Relaxed structures: CaLaPt4

In CaLaPt4, one Pt atom in 16 was replaced by Ni, Pd or Au. All runs used one cell of 24 atoms, in which the atoms and the lattice relaxed.

CaLaPt4 (F-43m), relaxed in r2SCAN+rVV10 (our DFT code):
{"group": "F-43m", "cell": {"a": 7.709}, "sites": [["Ca", "4a", 0, 0, 0], ["La", "4c", 0.25, 0.25, 0.25], ["Pt", "16e", 0.1255, 0.1255, 0.6255]]}

CaLaPt4 (F-43m), relaxed in HSE06 (our DFT code):
{"group": "F-43m", "cell": {"a": 7.734}, "sites": [["Ca", "4a", 0, 0, 0], ["La", "4c", 0.25, 0.25, 0.25], ["Pt", "16e", 0.1255, 0.1255, 0.6255]]}

CaLaPt4 (F-43m), relaxed in HSE12 (our DFT code):
{"group": "F-43m", "cell": {"a": 7.731}, "sites": [["Ca", "4a", 0, 0, 0], ["La", "4c", 0.25, 0.25, 0.25], ["Pt", "16e", 0.1255, 0.1255, 0.6255]]}

CaLaPt4 (F-43m), relaxed in optB88-vdW (CP2K):
{"group": "F-43m", "cell": {"a": 7.807}, "sites": [["Ca", "4a", 0, 0, 0], ["La", "4c", 0.25, 0.25, 0.25], ["Pt", "16e", 0.1255, 0.1255, 0.6255]]}

Ni substituting for Pt in CaLaPt4 (F-43m), 1 in 16, relaxed in r2SCAN (our DFT code):
{"group": "R3m", "cell": {"a": 10.952, "c": 13.25}, "sites": [["Ca", "3a", 0, 0, 0.9984], ["Ca", "9b", 0.0005, 0.5002, 0.9999], ["La", "3a", 0, 0, 0.2517], ["La", "9b", 0.1668, 0.3335, 0.5832], ["Ni", "3a", 0, 0, 0.6253], ["Pt", "9b", 0.0002, 0.5001, 0.6257], ["Pt", "9b", 0.0826, 0.1651, 0.7843], ["Pt", "9b", 0.1666, 0.0833, 0.4649], ["Pt", "18c", 0.0007, 0.2501, 0.1251]]}

Ni substituting for Pt in CaLaPt4 (F-43m), 1 in 16, relaxed in PBEsol (our DFT code):
{"group": "R3m", "cell": {"a": 10.861, "c": 13.155}, "sites": [["Ca", "3a", 0, 0, 0.9983], ["Ca", "9b", 0.0004, 0.5002, 0], ["La", "3a", 0, 0, 0.2515], ["La", "9b", 0.0001, 0.5001, 0.2498], ["Ni", "3a", 0, 0, 0.6253], ["Pt", "9b", 0.0002, 0.5001, 0.6256], ["Pt", "9b", 0.0825, 0.1651, 0.7852], ["Pt", "9b", 0.1664, 0.0832, 0.4642], ["Pt", "18c", 0.0006, 0.2502, 0.1251]]}

Ni substituting for Pt in CaLaPt4 (F-43m), 1 in 16, relaxed in r2SCAN+rVV10 (our DFT code):
{"group": "R3m", "cell": {"a": 10.905, "c": 13.192}, "sites": [["Ca", "3a", 0, 0, 0.9983], ["Ca", "9b", 0.0006, 0.5003, 0], ["La", "3a", 0, 0, 0.2518], ["La", "9b", 0.1668, 0.3335, 0.5831], ["Ni", "3a", 0, 0, 0.6253], ["Pt", "9b", 0.0002, 0.5001, 0.6256], ["Pt", "9b", 0.0826, 0.1651, 0.7844], ["Pt", "9b", 0.1666, 0.0833, 0.4648], ["Pt", "18c", 0.0007, 0.2501, 0.1251]]}

Ni substituting for Pt in CaLaPt4 (F-43m), 1 in 16, relaxed in HSE06 (our DFT code):
{"group": "R3m", "cell": {"a": 10.939, "c": 13.249}, "sites": [["Ca", "3a", 0, 0, 0.9983], ["Ca", "9b", 0.0002, 0.5001, 0.9999], ["La", "3a", 0, 0, 0.2512], ["La", "9b", 0.0004, 0.5002, 0.25], ["Ni", "3a", 0, 0, 0.6254], ["Pt", "9b", 0.0002, 0.5001, 0.6256], ["Pt", "9b", 0.0826, 0.1651, 0.7853], ["Pt", "9b", 0.1664, 0.0832, 0.464], ["Pt", "18c", 0.0007, 0.2504, 0.1251]]}

Ni substituting for Pt in CaLaPt4 (F-43m), 1 in 16, relaxed in HSE12 (our DFT code):
{"group": "R3m", "cell": {"a": 10.935, "c": 13.24}, "sites": [["Ca", "3a", 0, 0, 0.9983], ["Ca", "9b", 0.0001, 0.5001, 0.9999], ["La", "3a", 0, 0, 0.2512], ["La", "9b", 0.0004, 0.5002, 0.25], ["Ni", "3a", 0, 0, 0.6254], ["Pt", "9b", 0.0003, 0.5001, 0.6256], ["Pt", "9b", 0.0826, 0.1651, 0.7852], ["Pt", "9b", 0.1665, 0.0832, 0.4641], ["Pt", "18c", 0.0007, 0.2504, 0.1251]]}

Pd substituting for Pt in CaLaPt4 (F-43m), 1 in 16, relaxed in r2SCAN (our DFT code):
{"group": "R3m", "cell": {"a": 10.95, "c": 13.406}, "sites": [["Ca", "3a", 0, 0, 0.0001], ["Ca", "9b", 0.0006, 0.5003, 0.0001], ["La", "3a", 0, 0, 0.2493], ["La", "9b", 0.1667, 0.3334, 0.5833], ["Pd", "3a", 0, 0, 0.6255], ["Pt", "9b", 0.0827, 0.1655, 0.7919], ["Pt", "9b", 0.1667, 0.3334, 0.9589], ["Pt", "9b", 0.1669, 0.0834, 0.4578], ["Pt", "18c", 0.0007, 0.2508, 0.1248]]}

Pd substituting for Pt in CaLaPt4 (F-43m), 1 in 16, relaxed in PBEsol (our DFT code):
{"group": "R3m", "cell": {"a": 10.863, "c": 13.298}, "sites": [["Ca", "3a", 0, 0, 0.0001], ["Ca", "9b", 0.0004, 0.5002, 0], ["La", "3a", 0, 0, 0.2494], ["La", "9b", 0.1667, 0.3334, 0.5833], ["Pd", "3a", 0, 0, 0.6254], ["Pt", "9b", 0.0828, 0.1656, 0.7919], ["Pt", "9b", 0.1667, 0.3334, 0.9588], ["Pt", "9b", 0.1668, 0.0834, 0.4579], ["Pt", "18c", 0.0006, 0.2507, 0.1249]]}

Pd substituting for Pt in CaLaPt4 (F-43m), 1 in 16, relaxed in r2SCAN+rVV10 (our DFT code):
{"group": "R3m", "cell": {"a": 10.903, "c": 13.346}, "sites": [["Ca", "3a", 0, 0, 0.0001], ["Ca", "9b", 0.0006, 0.5003, 0.0001], ["La", "3a", 0, 0, 0.2493], ["La", "9b", 0, 0.5, 0.25], ["Pd", "3a", 0, 0, 0.6255], ["Pt", "9b", 0.0828, 0.1655, 0.7918], ["Pt", "9b", 0.1667, 0.3334, 0.9588], ["Pt", "9b", 0.1669, 0.0834, 0.4579], ["Pt", "18c", 0.0007, 0.2507, 0.1249]]}

Pd substituting for Pt in CaLaPt4 (F-43m), 1 in 16, relaxed in HSE06 (our DFT code):
{"group": "R3m", "cell": {"a": 10.936, "c": 13.409}, "sites": [["Ca", "3a", 0, 0, 0.9998], ["Ca", "9b", 0.1668, 0.3337, 0.3332], ["La", "3a", 0, 0, 0.7507], ["La", "9b", 0.0002, 0.5001, 0.7501], ["Pd", "3a", 0, 0, 0.3745], ["Pt", "9b", 0.0002, 0.5001, 0.3745], ["Pt", "9b", 0.0834, 0.1668, 0.5424], ["Pt", "9b", 0.1655, 0.0828, 0.2077], ["Pt", "18c", 0.0832, 0.4158, 0.5418]]}

Pd substituting for Pt in CaLaPt4 (F-43m), 1 in 16, relaxed in HSE12 (our DFT code):
{"group": "R3m", "cell": {"a": 10.93, "c": 13.408}, "sites": [["Ca", "3a", 0, 0, 0.9997], ["Ca", "9b", 0.1668, 0.3337, 0.3332], ["La", "3a", 0, 0, 0.7507], ["La", "9b", 0.0002, 0.5001, 0.7501], ["Pd", "3a", 0, 0, 0.3745], ["Pt", "9b", 0.0002, 0.5001, 0.3745], ["Pt", "9b", 0.0834, 0.1668, 0.5424], ["Pt", "9b", 0.1655, 0.0828, 0.2077], ["Pt", "18c", 0.0831, 0.4158, 0.5419]]}

Pd substituting for Pt in CaLaPt4 (F-43m), 1 in 16, relaxed in optB88-vdW (CP2K):
{"group": "R3m", "cell": {"a": 11.043, "c": 13.52}, "sites": [["Ca", "3a", 0, 0, 0.0001], ["Ca", "9b", 0.0006, 0.5003, 0.0001], ["La", "3a", 0, 0, 0.2493], ["La", "9b", 0.1667, 0.3334, 0.5833], ["Pd", "3a", 0, 0, 0.6255], ["Pt", "9b", 0.0828, 0.1656, 0.7919], ["Pt", "9b", 0.1667, 0.3335, 0.9588], ["Pt", "9b", 0.1668, 0.0834, 0.4579], ["Pt", "18c", 0.0007, 0.2508, 0.1248]]}

Au substituting for Pt in CaLaPt4 (F-43m), 1 in 16, relaxed in r2SCAN (our DFT code):
{"group": "R3m", "cell": {"a": 10.983, "c": 13.415}, "sites": [["Au", "3a", 0, 0, 0.6257], ["Ca", "3a", 0, 0, 0.0017], ["Ca", "9b", 0.0028, 0.5014, 0.9996], ["La", "3a", 0, 0, 0.2491], ["La", "9b", 0.1685, 0.337, 0.583], ["Pt", "9b", 0.0833, 0.1665, 0.7932], ["Pt", "9b", 0.1668, 0.3335, 0.9589], ["Pt", "9b", 0.1679, 0.0839, 0.4569], ["Pt", "18c", 0.0007, 0.2505, 0.1248]]}

Au substituting for Pt in CaLaPt4 (F-43m), 1 in 16, relaxed in PBEsol (our DFT code):
{"group": "R3m", "cell": {"a": 10.893, "c": 13.314}, "sites": [["Au", "3a", 0, 0, 0.6256], ["Ca", "3a", 0, 0, 0.0015], ["Ca", "9b", 0.0026, 0.5013, 0.9997], ["La", "3a", 0, 0, 0.2492], ["La", "9b", 0.1684, 0.3368, 0.5831], ["Pt", "9b", 0.0833, 0.1666, 0.7931], ["Pt", "9b", 0.1667, 0.3335, 0.9588], ["Pt", "9b", 0.1677, 0.0839, 0.4569], ["Pt", "18c", 0.0006, 0.2505, 0.1248]]}

Au substituting for Pt in CaLaPt4 (F-43m), 1 in 16, relaxed in r2SCAN+rVV10 (our DFT code):
{"group": "R3m", "cell": {"a": 10.935, "c": 13.357}, "sites": [["Au", "3a", 0, 0, 0.6257], ["Ca", "3a", 0, 0, 0.0016], ["Ca", "9b", 0.0027, 0.5013, 0.9997], ["La", "3a", 0, 0, 0.2491], ["La", "9b", 0.1684, 0.3368, 0.5831], ["Pt", "9b", 0.0833, 0.1665, 0.7931], ["Pt", "9b", 0.1668, 0.3335, 0.9589], ["Pt", "9b", 0.1678, 0.0839, 0.457], ["Pt", "18c", 0.0007, 0.2505, 0.1248]]}

Au substituting for Pt in CaLaPt4 (F-43m), 1 in 16, relaxed in HSE06 (our DFT code):
{"group": "R3m", "cell": {"a": 10.976, "c": 13.405}, "sites": [["Au", "3a", 0, 0, 0.6257], ["Ca", "3a", 0, 0, 0.0018], ["Ca", "9b", 0.0029, 0.5014, 0.9996], ["La", "3a", 0, 0, 0.2492], ["La", "9b", 0.1688, 0.3376, 0.583], ["Pt", "9b", 0.0833, 0.1666, 0.793], ["Pt", "9b", 0.1667, 0.3335, 0.9589], ["Pt", "9b", 0.168, 0.084, 0.457], ["Pt", "18c", 0.0007, 0.2505, 0.1248]]}

Au substituting for Pt in CaLaPt4 (F-43m), 1 in 16, relaxed in HSE12 (our DFT code):
{"group": "R3m", "cell": {"a": 10.972, "c": 13.397}, "sites": [["Au", "3a", 0, 0, 0.6257], ["Ca", "3a", 0, 0, 0.0019], ["Ca", "9b", 0.003, 0.5015, 0.9996], ["La", "3a", 0, 0, 0.2491], ["La", "9b", 0.1688, 0.3376, 0.583], ["Pt", "9b", 0.0833, 0.1666, 0.7929], ["Pt", "9b", 0.1668, 0.3335, 0.9589], ["Pt", "9b", 0.168, 0.084, 0.4571], ["Pt", "18c", 0.0007, 0.2505, 0.1248]]}
